Relaxed structures: In3GaSe4

A uniaxial stress strained In3GaSe4 along [1-100]. Positive strain is tensile. The atoms and the rest of the lattice relaxed, so that the only stress is the imposed one.

In3GaSe4 (P3m1), -2% uniaxial strain along [1-100], relaxed in PBE+D3(BJ) (VASP):
{"group": "Cm", "cell": {"a": 6.729, "b": 3.986, "c": 16.66, "beta": 90.01}, "sites": [["Ga", "2a", 0.498, 0.5, 0.1666], ["In", "2a", 0.1675, 0.5, 0.6675], ["In", "2a", 0.1678, 0.5, 0.8348], ["In", "2a", 0.4994, 0.5, 0.3242], ["Se", "2a", 0.0044, 0, 0.587], ["Se", "2a", 0.0047, 0, 0.9155], ["Se", "2a", 0.1624, 0.5, 0.4047], ["Se", "2a", 0.1626, 0.5, 0.0998]]}

In3GaSe4 (P3m1), +1% uniaxial strain along [1-100], relaxed in PBE+D3(BJ) (VASP):
{"group": "Cm", "cell": {"a": 6.935, "b": 3.952, "c": 16.556, "beta": 90.0}, "sites": [["Ga", "2a", 0.499, 0.5, 0.8339], ["In", "2a", 0.3337, 0, 0.3331], ["In", "2a", 0.3339, 0, 0.1646], ["In", "2a", 0.4997, 0.5, 0.6752], ["Se", "2a", 0.0021, 0, 0.4128], ["Se", "2a", 0.0023, 0, 0.0849], ["Se", "2a", 0.3312, 0, 0.5957], ["Se", "2a", 0.3314, 0, 0.8999]]}

In3GaSe4 (P3m1), +2% uniaxial strain along [1-100], relaxed in PBE+D3(BJ) (VASP):
{"group": "Cm", "cell": {"a": 7.004, "b": 3.943, "c": 16.514, "beta": 90.02}, "sites": [["Ga", "2a", 0.4976, 0.5, 0.8341], ["In", "2a", 0.3346, 0, 0.3334], ["In", "2a", 0.3349, 0, 0.1644], ["In", "2a", 0.4988, 0.5, 0.6749], ["Se", "2a", 0.0046, 0, 0.4127], ["Se", "2a", 0.0047, 0, 0.085], ["Se", "2a", 0.3288, 0, 0.5958], ["Se", "2a", 0.3294, 0, 0.8998]]}

In3GaSe4 (P3m1), +2% uniaxial strain along [1-100], other dimensions held, relaxed in PBE+D3(BJ) (VASP):
{"group": "Cm", "cell": {"a": 7.004, "b": 3.964, "c": 16.582, "beta": 90.0}, "sites": [["Ga", "2a", 0.4988, 0.5, 0.8338], ["In", "2a", 0, 0, 0.6751], ["In", "2a", 0.3334, 0, 0.3332], ["In", "2a", 0.3338, 0, 0.1646], ["Se", "2a", 0.0026, 0, 0.4119], ["Se", "2a", 0.003, 0, 0.0857], ["Se", "2a", 0.3307, 0, 0.5965], ["Se", "2a", 0.3309, 0, 0.8991]]}
